Relaxed structures: MgGaAlSe3Te

In MgGaAlSe3Te, a fraction x of the Se atoms was replaced by S. Every composition used one cell of 7 atoms with 3 of these sites, and the atoms and the lattice relaxed.

MgGaAlSe3Te (P1), relaxed in HSE06 (VASP):
7
Lattice="5.8358 0.0104 -0.0023 -0.1343 5.9497 -0.0003 -2.7974 -2.8434 5.4956" pbc="T T T"
Ga 2.967 2.887 0.052
Se 4.397 1.544 1.488
Te 1.436 4.305 1.612
Al 3.08 0.082 2.857
Se -1.234 -1.317 4.09
Se 1.512 1.434 4.073
Mg 2.905 3.115 5.478

MgGaAlSe3Te (P1), relaxed in PBEsol (GPAW):
7
Lattice="5.7907 0.0147 -0.0115 -0.1288 5.9096 -0.0084 -2.7865 -2.8341 5.4613" pbc="T T T"
Ga 2.949 2.869 0.049
Se 4.411 1.575 1.513
Te 1.39 4.241 1.619
Al 3.054 0.08 2.827
Se -1.198 -1.358 4.029
Se 1.45 1.453 3.997
Mg 2.87 3.092 5.422

MgGaAlSe3Te (P1), relaxed in rev-vdW-DF2 (VASP):
7
Lattice="5.8106 0.0177 -0.0135 -0.1262 5.9226 -0.012 -2.7994 -2.8451 5.5256" pbc="T T T"
Ga 2.962 2.875 0.043
Se 4.428 1.576 1.525
Te 1.393 4.257 1.627
Al 3.066 0.082 2.858
Se 1.456 1.458 4.048
Se -1.209 -1.372 4.08
Mg 2.88 3.098 5.483

MgGaAlSe3Te (P1), relaxed in PBEsol+D3(BJ) (SIESTA):
7
Lattice="5.715 0.0256 -0.0333 -0.1157 5.8277 -0.0209 -2.7762 -2.8124 5.4387" pbc="T T T"
Ga 2.922 2.831 0.03
Se 4.394 1.604 1.533
Te 1.338 4.157 1.605
Al 3.007 0.077 2.788
Se 1.376 1.451 3.932
Se -1.166 -1.404 3.981
Mg 2.923 -2.772 5.386

MgGaAlSe2STe (P1), relaxed in HSE06 (VASP):
7
Lattice="5.7259 -0.0138 -0.0279 -0.1563 5.9491 0.0201 -2.7571 -2.813 5.41" pbc="T T T"
Ga 2.867 2.853 0.044
Se 4.326 1.513 1.44
Te 1.36 4.291 1.606
Al 3.048 0.041 2.826
Se 1.459 1.418 3.982
S -1.269 -1.22 4.083
Mg -2.873 3.168 5.354

MgGaAlSe2STe (P1), relaxed in PBEsol (GPAW):
7
Lattice="5.6904 -0.0061 -0.0302 -0.1475 5.9248 0.0095 -2.7461 -2.8148 5.3738" pbc="T T T"
Ga 2.858 2.848 0.05
Se 4.347 1.545 1.466
Te 1.318 4.244 1.614
Al 3.028 0.038 2.796
Se 1.409 1.435 3.913
S -1.235 -1.261 4.021
Mg 2.835 3.137 5.268

MgGaAlSe2STe (P1), relaxed in r2SCAN (VASP):
7
Lattice="5.7313 -0.0097 -0.0289 -0.1523 5.9536 0.0159 -2.7626 -2.8211 5.424" pbc="T T T"
Ga 2.874 2.857 0.042
Se 4.331 1.515 1.444
Te 1.364 4.296 1.601
Al 3.052 0.042 2.832
Se 1.458 1.416 3.992
S -1.272 -1.227 4.094
Mg 2.856 3.156 5.332

MgGaAlSe2STe (P1), relaxed in rev-vdW-DF2 (VASP):
7
Lattice="5.7057 -0.0043 -0.0316 -0.146 5.9344 0.0048 -2.7554 -2.8248 5.4332" pbc="T T T"
Ga 2.864 2.848 0.04
Se 4.358 1.546 1.476
Te 1.32 4.256 1.62
Al 3.041 0.037 2.827
Se 1.416 1.438 3.961
S -1.243 -1.272 4.068
Mg -2.86 3.144 5.357

MgGaAlSe2STe (P1), relaxed in SCAN+rVV10 (VASP):
7
Lattice="5.6821 -0.0057 -0.0259 -0.1469 5.9252 0.0099 -2.7381 -2.8149 5.4035" pbc="T T T"
Ga 2.843 2.835 0.059
Se 4.323 1.522 1.451
Te 1.336 4.277 1.601
Al 3.034 0.045 2.82
Se 1.432 1.411 3.97
S -1.246 -1.24 4.063
Mg 2.834 3.14 5.29

MgGaAlSe2STe (P1), relaxed in PBEsol+D3(BJ) (SIESTA):
7
Lattice="5.6278 0.011 -0.0425 -0.1284 5.8504 -0.0183 -2.7362 -2.8134 5.328" pbc="T T T"
Ga 2.831 2.809 0.026
Se 4.334 1.581 1.483
Te 1.269 4.166 1.591
Al 2.994 0.029 2.747
Se 1.351 1.425 3.842
S -1.188 -1.321 3.937
Mg 2.931 -2.751 5.199

MgGaAlSeS2Te (P1), relaxed in PBEsol (GPAW):
7
Lattice="5.6317 -0.0384 0.0003 -0.1788 5.9018 0.0077 -2.6736 -2.7891 5.2596" pbc="T T T"
Ga 2.836 2.852 0.053
Se 4.313 1.526 1.453
Te 1.266 4.215 1.601
Al 2.97 0.055 2.785
S -1.198 -1.223 3.92
S 1.478 1.361 3.898
Mg 2.781 3.065 5.137

MgGaAlSeS2Te (P1), relaxed in PBEsol+D3(BJ) (SIESTA):
7
Lattice="5.5802 -0.0189 -0.0218 -0.1571 5.8496 -0.0047 -2.6794 -2.7854 5.1725" pbc="T T T"
Ga 2.829 2.832 0.029
Se 4.318 1.568 1.464
Te 1.232 4.155 1.577
Al 2.934 0.058 2.713
S -1.168 -1.271 3.822
S 1.403 1.367 3.778
Mg 2.732 3.047 5.011

MgGaAlS3Te (P1), relaxed in PBEsol (GPAW):
7
Lattice="5.577 -0.0219 0.0157 -0.1608 5.8204 0.0462 -2.641 -2.7223 5.2017" pbc="T T T"
Ga 2.84 2.807 0.095
S 4.207 1.459 1.398
Te 1.281 4.164 1.652
Al 2.98 0.114 2.746
S -1.158 -1.182 3.89
S 1.495 1.395 3.893
Mg 2.746 3.102 5.176

MgGaAlS3Te (P1), relaxed in r2SCAN (VASP):
7
Lattice="5.6134 -0.0246 0.0206 -0.1645 5.8352 0.0525 -2.6525 -2.7226 5.2419" pbc="T T T"
Ga 2.858 2.805 0.087
S 4.19 1.437 1.382
Te 1.328 4.204 1.637
Al 3.004 0.12 2.78
S -1.189 -1.15 3.953
S 1.538 1.373 3.965
Mg 2.767 3.113 5.235

MgGaAlS3Te (P1), relaxed in SCAN+rVV10 (VASP):
7
Lattice="5.5654 -0.0173 0.01 -0.1558 5.8076 0.0501 -2.6432 -2.7154 5.2318" pbc="T T T"
Ga 2.843 2.811 0.085
S 4.169 1.436 1.379
Te 1.298 4.174 1.639
Al 2.976 0.118 2.763
S -1.175 -1.16 3.944
S 1.506 1.377 3.933
Mg 2.734 3.1 5.205

MgGaAlS3Te (P1), relaxed in PBEsol+D3(BJ) (SIESTA):
7
Lattice="5.5013 -0.0063 -0.022 -0.1429 5.7513 0.0297 -2.6477 -2.7127 5.1442" pbc="T T T"
Ga 2.827 2.766 0.068
S 4.207 1.51 1.42
Te 1.235 4.092 1.609
Al 2.927 0.117 2.677
S -1.135 -1.242 3.814
S 1.388 1.388 3.775
Mg 2.653 3.074 5.056
